Crystal record: YCu2As2Te2O4 (I4/mmm)

YCu2As2Te2O4 was built from YCu2Bi2Te2O4 (I4/mmm) by replacing Bi by As.

The geometry is from r2SCAN+D3(BJ) (VASP, 520 eV cutoff) under symmetry constraints. Single-point runs followed with the hybrid HSE06+D3(BJ) (VASP).

Computing times, on virtual CPUs of a shared Intel Xeon server
Method | k-points | One run
r2SCAN+D3(BJ) (VASP) | 8×8×8 | 4.7 min on 8 CPUs
HSE06+D3(BJ) (VASP) | 8×8×8 | 1.7 h on 16 CPUs
One run is the wall time to compute the 11-atom cell from scratch, at fixed geometry with those k-points, plus any analysis of its bands, orbitals and charges, which differs between methods. HSE06+D3(BJ) (VASP) takes its exact exchange from every second k-point along each axis.

A machine-learned potential finds that this structure, once disturbed, distorts and gains at least 110 meV per atom. HSE06+D3(BJ) tends to make a metal's bands too wide and its moments too large, so a GGA is often nearer to measurement. The density of states is a broadened average over interpolated bands, and can be 20% or more from the value at the Fermi level itself.

data_YCu2As2Te2O4
_symmetry_space_group_name_H-M 'I4/mmm'
_symmetry_Int_Tables_number 139
_cell_length_a 3.715
_cell_length_b 3.715
_cell_length_c 25.577
_cell_angle_alpha 90
_cell_angle_beta 90
_cell_angle_gamma 90
loop_
_atom_site_label
_atom_site_fract_x
_atom_site_fract_y
_atom_site_fract_z
O1 0 0.5 0.0551
Cu1 0 0.5 0.25
Y1 0 0 0
Te1 0 0 0.1796
As1 0 0 0.412

Formation energy (eV/atom): r2SCAN+D3(BJ) gives −1.307
Volume per atom (Å³): r2SCAN+D3(BJ) gives 16.05
Density of states within 0.4 eV of E_F (states/eV per atom): r2SCAN+D3(BJ) gives 0.18, HSE06+D3(BJ) gives 0.13

It has no band gap in r2SCAN+D3(BJ), and the states at the Fermi level are mainly Te p and Cu d. It has none in HSE06+D3(BJ) either.